Relaxed structures: BaZrFe4P4

Films of BaZrFe4P4 with (010) faces were cut to different thicknesses. Each has the bulk's composition, and bare surfaces. Indices refer to the conventional cell of the ordered crystal (C2/m). On the tetragonal axes of the simpler crystal in which Zr and Ba aren't told apart, (010) is of the type {100}. The in-plane lattice was held at the bulk's, and all atoms relaxed.

The (010) surface of BaZrFe4P4 (C2/m), 3.8 Å film, relaxed in PBE (GPAW) (doubtful):
20
Lattice="7.7847 -0.0006 0 -3.8061 9.962 0 0 0 14.9163" pbc="T T F"
Ba -1.903 4.981 5.9
P 5.883 1.471 6.341
P -1.904 8.491 6.341
P 1.935 1.378 6.398
P 2.043 8.584 6.398
Fe 0.045 2.369 6.734
Fe 3.897 2.363 6.686
Fe 0.082 7.598 6.686
Fe 3.934 7.592 6.734
Zr 1.989 4.981 7.4
Zr 3.892 0 7.516
Fe 1.985 2.617 8.23
Fe 5.837 2.611 8.182
Fe 1.994 7.344 8.23
Fe -1.858 7.35 8.182
P 3.947 3.603 8.518
P 0.032 6.359 8.518
P -0.001 3.51 8.575
P 3.98 6.452 8.575
Ba 0 0 9.017

The (010) surface of BaZrFe4P4 (C2/m), 5.7 Å film, relaxed in PBE (GPAW) (doubtful):
30
Lattice="7.7847 -0.0006 0 -3.8061 9.962 0 0 0 16.8325" pbc="T T F"
Ba -1.903 4.981 5.616
P 1.825 2.273 6.105
P 2.154 7.689 6.105
P 5.72 1.662 6.441
P -1.741 8.3 6.441
Fe -0.153 2.712 6.598
Fe 4.131 7.25 6.598
Zr 1.989 4.981 6.829
Fe 3.714 2.229 7.039
Fe 0.264 7.732 7.039
Ba 0 0 8.416
Zr 3.892 0 8.416
Fe 5.805 2.668 8.416
Fe 1.793 2.944 8.416
P -0.195 3.863 8.416
P 3.974 3.858 8.416
P 0.005 6.104 8.416
P 4.174 6.098 8.416
Fe 2.186 7.018 8.416
Fe -1.826 7.294 8.416
Fe 3.714 2.229 9.794
Fe 0.264 7.732 9.794
Zr 1.989 4.981 10.004
Fe -0.153 2.712 10.235
Fe 4.131 7.25 10.235
P 5.72 1.662 10.391
P -1.741 8.3 10.391
P 1.825 2.273 10.728
P 2.154 7.689 10.728
Ba -1.903 4.981 11.216

The (010) surface of BaZrFe4P4 (C2/m), 7.7 Å film, relaxed in PBE (GPAW) (doubtful):
40
Lattice="7.7847 -0.0006 0 -3.8061 9.962 0 0 0 18.7488" pbc="T T F"
Ba -1.903 4.981 5.483
P 1.872 2.482 6.001
P 2.106 7.479 6.001
P 5.717 1.839 6.363
P -1.738 8.122 6.363
Fe -0.093 2.848 6.634
Fe 4.072 7.114 6.634
Fe 3.813 2.703 6.758
Fe 0.166 7.258 6.758
Zr 1.989 4.981 6.96
Ba 0 0 7.716
Fe 5.819 2.67 8.426
Fe -1.841 7.292 8.426
Zr 3.892 0 8.464
Fe 1.967 2.685 8.483
Fe 2.012 7.276 8.483
P 0 3.693 8.603
P 3.905 3.768 8.648
P 0.074 6.193 8.648
P 3.978 6.268 8.603
P 1.977 1.212 10.101
P 5.881 1.287 10.145
P -1.903 8.674 10.145
P 2.002 8.749 10.101
Fe 0.062 2.311 10.323
Fe 3.915 2.295 10.266
Zr 1.989 4.981 10.285
Fe 0.064 7.666 10.266
Fe 3.916 7.651 10.323
Ba -1.903 4.981 11.033
Zr 3.892 0 11.789
Fe 2.069 2.277 11.99
Fe 1.91 7.684 11.99
Fe 5.975 2.133 12.115
Fe -1.997 7.829 12.115
P 0.165 3.141 12.386
P 3.814 6.82 12.386
P 4.009 2.498 12.747
P -0.031 7.463 12.747
Ba 0 0 13.265
